Relaxed structures: LaPt2B

In LaPt2B, one La atom in 9 was replaced by Sr, Ba or Nd. All runs used one cell of 36 atoms, in which the atoms and the lattice relaxed.

LaPt2B (P3212), relaxed in r2SCAN:
{"group": "P3_212", "cell": {"a": 5.552, "c": 7.983}, "sites": [["B", "3a", 0.5001, 0.0002, "1/3"], ["La", "3b", 0.0001, 0.5001, 0.5], ["Pt", "3b", 0.1546, 0.3092, "5/6"], ["Pt", "3b", 0.3094, 0.1547, 0.5]]}

LaPt2B (P3212), relaxed in PBEsol:
{"group": "P3_212", "cell": {"a": 5.517, "c": 7.837}, "sites": [["B", "3a", 0.0002, 0.5001, 0], ["La", "3b", 0.5001, 0.0001, "5/6"], ["Pt", "3b", 0.1514, 0.3029, "5/6"], ["Pt", "3b", 0.3025, 0.1512, 0.5]]}

LaPt2B (P3212), relaxed in HSE06:
{"group": "P3_212", "cell": {"a": 5.521, "c": 8.01}, "sites": [["B", "3b", 0.333, 0.1665, 0.5], ["La", "3a", 0.3336, 0.1668, 0], ["Pt", "3a", 0.0232, 0.5116, 0], ["Pt", "3a", 0.1781, 0.3561, "1/3"]]}

Sr substituting for La in LaPt2B (P3212), 1 in 9, relaxed in r2SCAN:
36
Lattice="8.3914 4.7936 0.0012 0 -9.5872 0 2.796 4.7936 -7.9195" pbc="T T T"
La 8.382 0 -7.914
Pt 2.801 3.342 -7.906
Pt 8.388 6.246 -7.898
B 6.991 -2.4 -6.602
B 4.194 2.4 -6.607
B 9.79 2.396 -6.648
La 4.197 -2.433 -5.31
Pt 6.884 -0.728 -5.277
Pt 4.31 0.728 -5.289
Pt 9.881 0.757 -5.288
La 6.988 2.429 -5.302
Pt 9.694 4.048 -5.303
La 9.791 7.195 -5.285
Pt 4.074 4.02 -5.234
Pt 7.106 5.556 -5.239
B 2.8 -0.009 -3.972
B 8.391 0.018 -3.959
B 5.59 4.785 -3.947
Pt 4.316 -0.774 -2.684
Pt 1.284 0.763 -2.679
Pt 1.506 -5.521 -2.641
Pt 4.08 -4.065 -2.63
La 1.402 -2.365 -2.617
La 6.991 -2.393 -2.633
Pt 6.9 0.757 -2.629
La 4.193 2.36 -2.609
Pt 7.087 4.048 -2.615
B 1.399 -7.193 -1.317
B 4.196 -2.393 -1.312
B 6.992 2.396 -1.27
Pt 2.797 -6.251 0
La 0.008 -4.794 -0.005
Pt 2.797 -3.337 0
Pt 8.393 -3.341 -0.02
Pt 5.589 -1.452 -0.012
Sr 2.797 -0.001 0

Sr substituting for La in LaPt2B (P3212), 1 in 9, relaxed in PBEsol:
36
Lattice="8.3317 4.765 -0.003 0 -9.53 0 2.78 4.765 -7.7826" pbc="T T T"
La 8.328 -0.001 -7.779
Pt 2.785 3.346 -7.77
Pt 8.333 6.182 -7.765
B 6.947 -2.386 -6.487
B 4.167 2.384 -6.491
B 9.724 2.381 -6.532
La 4.173 -2.415 -5.219
Pt 6.811 -0.708 -5.19
Pt 4.308 0.71 -5.196
Pt 9.846 0.736 -5.196
La 6.94 2.413 -5.211
Pt 9.599 4.041 -5.215
Pt 7.09 5.504 -5.151
La 9.724 7.153 -5.198
Pt 4.018 4.016 -5.148
B 2.781 -0.008 -3.901
B 8.333 0.017 -3.894
B 5.553 4.757 -3.884
Pt 1.524 -5.473 -2.594
Pt 4.026 -4.055 -2.589
La 1.394 -2.352 -2.573
La 6.943 -2.377 -2.59
Pt 4.317 -0.749 -2.636
Pt 1.245 0.739 -2.633
Pt 6.82 0.736 -2.591
La 4.162 2.35 -2.566
Pt 7.067 4.041 -2.573
B 1.388 -7.151 -1.297
B 4.167 -2.381 -1.294
B 6.942 2.381 -1.255
Pt 2.777 -6.189 -0.001
La 0.006 -4.766 -0.005
Pt 2.777 -3.345 -0.001
Pt 8.333 -3.348 -0.023
Pt 5.55 -1.419 -0.015
Sr 2.777 -0.002 -0.001

Sr substituting for La in LaPt2B (P3212), 1 in 9, relaxed in HSE06:
36
Lattice="8.3435 4.7723 0.0006 0 -9.5446 0 2.7806 4.7723 -7.9396" pbc="T T T"
La 8.338 0.001 -7.935
Pt 2.786 3.321 -7.929
Pt 8.34 6.226 -7.921
B 9.735 2.387 -6.659
B 6.954 -2.386 -6.618
B 4.169 2.387 -6.622
La 4.175 -2.42 -5.322
Pt 6.848 -0.726 -5.292
Pt 4.282 0.726 -5.3
Pt 9.826 0.752 -5.302
La 6.948 2.416 -5.315
Pt 4.052 4.001 -5.252
Pt 9.641 4.029 -5.313
Pt 7.067 5.533 -5.256
La 9.736 7.161 -5.298
B 2.784 -0.01 -3.977
B 8.343 0.016 -3.969
B 5.559 4.763 -3.962
Pt 4.291 -0.771 -2.688
Pt 1.276 0.76 -2.683
Pt 1.495 -5.499 -2.648
Pt 4.061 -4.046 -2.639
La 1.395 -2.357 -2.624
La 6.951 -2.383 -2.641
Pt 6.86 0.752 -2.636
La 4.168 2.353 -2.617
Pt 7.046 4.029 -2.625
B 1.389 -7.158 -1.321
B 4.173 -2.385 -1.317
B 6.951 2.387 -1.28
Pt 2.781 -6.223 0
La 0.005 -4.772 -0.004
Pt 2.781 -3.32 0
Pt 8.346 -3.319 -0.017
Pt 5.557 -1.451 -0.01
Sr 2.781 0.001 0

Ba substituting for La in LaPt2B (P3212), 1 in 9, relaxed in r2SCAN:
36
Lattice="8.3957 4.8351 0.0002 0 -9.6703 0 2.7984 4.8351 -7.9171" pbc="T T T"
La 8.386 0 -7.911
Pt 8.422 6.345 -7.869
Pt 11.176 8.162 -7.879
B 7.011 -2.379 -6.567
B 4.181 2.375 -6.576
B 9.796 2.421 -6.627
La 4.194 -2.47 -5.308
Pt 6.878 -0.7 -5.269
Pt 4.321 0.7 -5.283
Pt 9.89 0.767 -5.289
La 6.995 2.458 -5.294
Pt 9.69 4.094 -5.311
La 9.8 7.265 -5.264
Pt 4.068 4.012 -5.195
Pt 7.128 5.632 -5.206
B 2.797 -0.013 -3.978
B 8.396 0.03 -3.958
B 5.599 4.822 -3.939
La 6.991 -2.405 -2.653
Pt 4.327 -0.823 -2.722
Pt 1.267 0.796 -2.711
Pt 1.518 -5.535 -2.648
Pt 4.075 -4.135 -2.633
La 1.4 -2.377 -2.623
Pt 6.901 0.767 -2.628
La 4.202 2.365 -2.609
Pt 7.101 4.094 -2.605
B 1.384 -7.214 -1.35
B 4.214 -2.46 -1.341
B 6.996 2.421 -1.29
Pt 2.799 -6.299 0
La 0.009 -4.835 -0.006
Pt 2.799 -3.376 0
Pt 8.369 -3.325 -0.048
Pt 5.615 -1.508 -0.038
Ba 2.799 -0.001 0

Ba substituting for La in LaPt2B (P3212), 1 in 9, relaxed in PBEsol:
36
Lattice="8.3417 4.7991 0.0036 0 -9.5982 0 2.7773 4.7991 -7.7703" pbc="T T T"
La 8.325 0.001 -7.76
Pt 8.366 6.253 -7.72
Pt 11.097 8.147 -7.73
B 4.146 2.368 -6.459
B 9.731 2.402 -6.504
B 6.966 -2.368 -6.447
La 4.169 -2.45 -5.213
Pt 6.805 -0.685 -5.168
Pt 4.311 0.69 -5.188
Pt 9.854 0.742 -5.19
La 6.944 2.437 -5.194
Pt 9.602 4.076 -5.208
La 9.731 7.208 -5.165
Pt 4.003 4.009 -5.101
Pt 7.111 5.564 -5.112
B 2.779 -0.014 -3.899
B 8.34 0.03 -3.882
B 5.559 4.785 -3.869
Pt 4.336 -0.791 -2.667
Pt 1.227 0.765 -2.656
Pt 1.533 -5.484 -2.6
Pt 4.028 -4.11 -2.58
La 1.394 -2.362 -2.574
La 6.949 -2.39 -2.599
Pt 6.826 0.742 -2.575
La 4.17 2.35 -2.555
Pt 7.078 4.076 -2.556
B 1.373 -7.167 -1.321
B 4.192 -2.431 -1.309
B 6.949 2.402 -1.26
Pt 2.781 -6.228 0.001
La 0.014 -4.798 -0.007
Pt 2.781 -3.374 0.001
Pt 8.314 -3.345 -0.044
Pt 5.584 -1.451 -0.035
Ba 2.781 -0.001 0.001

Ba substituting for La in LaPt2B (P3212), 1 in 9, relaxed in HSE06:
36
Lattice="8.3469 4.8077 0.0003 0 -9.6154 0 2.782 4.8077 -7.9436" pbc="T T T"
La 8.338 0.001 -7.937
Pt 8.371 6.31 -7.9
Pt 11.112 8.116 -7.909
B 6.974 -2.366 -6.593
B 4.154 2.362 -6.601
B 9.74 2.408 -6.647
La 4.171 -2.451 -5.325
Pt 6.843 -0.701 -5.287
Pt 4.288 0.702 -5.299
Pt 9.832 0.761 -5.306
La 6.954 2.441 -5.312
Pt 9.64 4.067 -5.325
La 9.742 7.22 -5.283
Pt 4.043 3.994 -5.22
Pt 7.086 5.598 -5.229
B 2.781 -0.014 -3.986
B 8.347 0.028 -3.972
B 5.565 4.794 -3.958
Pt 1.503 -5.509 -2.657
La 6.951 -2.395 -2.66
Pt 4.303 -0.814 -2.724
Pt 1.26 0.79 -2.715
Pt 4.059 -4.106 -2.644
La 1.392 -2.366 -2.631
Pt 6.861 0.761 -2.637
La 4.176 2.357 -2.618
Pt 7.054 4.067 -2.618
B 1.373 -7.174 -1.351
B 4.192 -2.445 -1.342
B 6.954 2.408 -1.296
Pt 2.782 -6.264 0
La 0.008 -4.807 -0.006
Pt 2.782 -3.353 0
Pt 8.322 -3.305 -0.043
Pt 5.582 -1.5 -0.034
Ba 2.782 0.001 0
